Trigonal Hg3CdSSe3 from first principles

Hg3CdSSe3 was modelled from Pb3CdSSe3 (R3m; itself made from Pb3CdSe4 by substitution) by replacing Pb by Hg.

How was it computed?
The geometry is from r2SCAN (our DFT code, 500 eV cutoff) under symmetry constraints. Single-point runs followed with the hybrid HSE06 (our DFT code). Values from PBEsol (our DFT code) and the machine-learned potential SevenNet-l3i5 follow a separate relaxation.

Computing times, on virtual CPUs of a shared AMD EPYC server
Method | k-points | One run
r2SCAN (our DFT code) | 10×10×10 | 2.5 min on 2 CPUs
r2SCAN (VASP) | 10×10×10 | not given
PBEsol (our DFT code) | 10×10×10 | 2.7 min on 1 CPU
MS1 (VASP) | 10×10×10 | not given
r2SCAN+SOC (our DFT code) | 10×10×10 | 2.6 min on 4 CPUs
HSE06 (our DFT code) | 10×10×10 | 2.3 min on 16 CPUs
SevenNet-l3i5 | n/a | under 1 s on 1 CPU
One run is the wall time to compute the 8-atom cell from scratch, at fixed geometry with those k-points, plus any analysis of its bands, orbitals and charges, which differs between methods.

A machine-learned potential finds that this structure, once disturbed, distorts and gains at least 128 meV per atom. The formation energy's elemental references include the S8 molecule. HSE06 tends to make a metal's bands too wide and its moments too large, so a GGA is often nearer to measurement. The density of states is a broadened average over interpolated bands, and can be 20% or more from the value at the Fermi level itself.

Where are the atoms?
The crystal is trigonal (R3m). Its primitive cell in extended XYZ format, in Å:
8
Lattice="-4.0028 0 0 2.0014 -3.4665 0 2.0014 1.1555 13.169" pbc="T T T"
S -2.001 -1.155 1.581
Se 0 0 4.861
Se 2.001 -1.155 11.617
Se 0 -2.311 8.237
Cd 0 0 0.112
Hg 0 0 9.925
Hg -2.001 -1.155 6.555
Hg 0 -2.311 3.204

What is known of its stability?
At 0 K, SevenNet-l3i5 finds it unstable, with imaginary vibration at the zone centre (down to 72i cm⁻¹).

What does the calculation predict?
Method | Formation energy (eV/atom) | Volume per atom (Å³) | Density of states at E_F (states/eV per atom)
r2SCAN | −0.243 | 22.84 | 0.41
HSE06 | n/a | n/a | 0.34
PBEsol | −0.196 | 22.05 | 0.44
SevenNet-l3i5 | −0.137 | 23.69 | n/a

It has no band gap in r2SCAN, and the states at the Fermi level are mainly Se p. It has none in HSE06 either.